Relaxed structures: In5PAs4

In In5PAs4, every In atom was replaced by Al or Ga. Each began in the structure of In5PAs4, and the atoms and the lattice relaxed within its symmetry.

In5PAs4 (I-4m2), relaxed in r2SCAN:
{"group": "I-4m2", "cell": {"a": 4.294, "c": 30.287}, "sites": [["As", "4e", 0, 0, 0.098], ["As", "4e", 0, 0, 0.3007], ["In", "2d", 0, 0.5, 0.75], ["In", "4f", 0, 0.5, 0.1486], ["In", "4f", 0, 0.5, 0.5474], ["P", "2b", 0, 0, 0.5]]}

In5PAs4 (I-4m2), relaxed in r2SCAN+D3(BJ):
{"group": "I-4m2", "cell": {"a": 4.274, "c": 30.142}, "sites": [["As", "4e", 0, 0, 0.098], ["As", "4e", 0, 0, 0.3007], ["In", "2d", 0, 0.5, 0.75], ["In", "4f", 0, 0.5, 0.1486], ["In", "4f", 0, 0.5, 0.5474], ["P", "2b", 0, 0, 0.5]]}

Al5PAs4 (I-4m2), relaxed in r2SCAN:
{"group": "I-4m2", "cell": {"a": 3.988, "c": 28.158}, "sites": [["Al", "2d", 0, 0.5, 0.75], ["Al", "4f", 0, 0.5, 0.1486], ["Al", "4f", 0, 0.5, 0.5473], ["As", "4e", 0, 0, 0.0979], ["As", "4e", 0, 0, 0.3007], ["P", "2b", 0, 0, 0.5]]}

Al5PAs4 (I-4m2), relaxed in r2SCAN+D3(BJ):
{"group": "I-4m2", "cell": {"a": 3.971, "c": 28.032}, "sites": [["Al", "2d", 0, 0.5, 0.75], ["Al", "4f", 0, 0.5, 0.1486], ["Al", "4f", 0, 0.5, 0.5473], ["As", "4e", 0, 0, 0.0979], ["As", "4e", 0, 0, 0.3007], ["P", "2b", 0, 0, 0.5]]}

Ga5PAs4 (I-4m2), relaxed in r2SCAN:
{"group": "I-4m2", "cell": {"a": 3.979, "c": 28.075}, "sites": [["As", "4e", 0, 0, 0.0979], ["As", "4e", 0, 0, 0.3007], ["Ga", "2d", 0, 0.5, 0.75], ["Ga", "4f", 0, 0.5, 0.1486], ["Ga", "4f", 0, 0.5, 0.5473], ["P", "2b", 0, 0, 0.5]]}

Ga5PAs4 (I-4m2), relaxed in r2SCAN+D3(BJ):
{"group": "I-4m2", "cell": {"a": 3.96, "c": 27.941}, "sites": [["As", "4e", 0, 0, 0.0979], ["As", "4e", 0, 0, 0.3007], ["Ga", "2d", 0, 0.5, 0.75], ["Ga", "4f", 0, 0.5, 0.1486], ["Ga", "4f", 0, 0.5, 0.5472], ["P", "2b", 0, 0, 0.5]]}

Ga5PAs4 (I-4m2), held on the lattice of In5PAs4, relaxed in r2SCAN:
{"group": "I-4m2", "cell": {"a": 4.294, "c": 30.287}, "sites": [["As", "4e", 0, 0, 0.098], ["As", "4e", 0, 0, 0.3007], ["Ga", "2d", 0, 0.5, 0.75], ["Ga", "4f", 0, 0.5, 0.1486], ["Ga", "4f", 0, 0.5, 0.5474], ["P", "2b", 0, 0, 0.5]]}

Ga5PAs4 (I-4m2), held on the lattice of In5PAs4, relaxed in PBEsol:
{"group": "I-4m2", "cell": {"a": 4.28, "c": 30.145}, "sites": [["As", "4e", 0, 0, 0.0979], ["As", "4e", 0, 0, 0.3008], ["Ga", "2d", 0, 0.5, 0.75], ["Ga", "4f", 0, 0.5, 0.1485], ["Ga", "4f", 0, 0.5, 0.5473], ["P", "2b", 0, 0, 0.5]]}

Ga5PAs4 (I-4m2), held on the lattice of In5PAs4, relaxed in r2SCAN+D3(BJ):
{"group": "I-4m2", "cell": {"a": 4.274, "c": 30.142}, "sites": [["As", "4e", 0, 0, 0.0979], ["As", "4e", 0, 0, 0.3007], ["Ga", "2d", 0, 0.5, 0.75], ["Ga", "4f", 0, 0.5, 0.1486], ["Ga", "4f", 0, 0.5, 0.5474], ["P", "2b", 0, 0, 0.5]]}
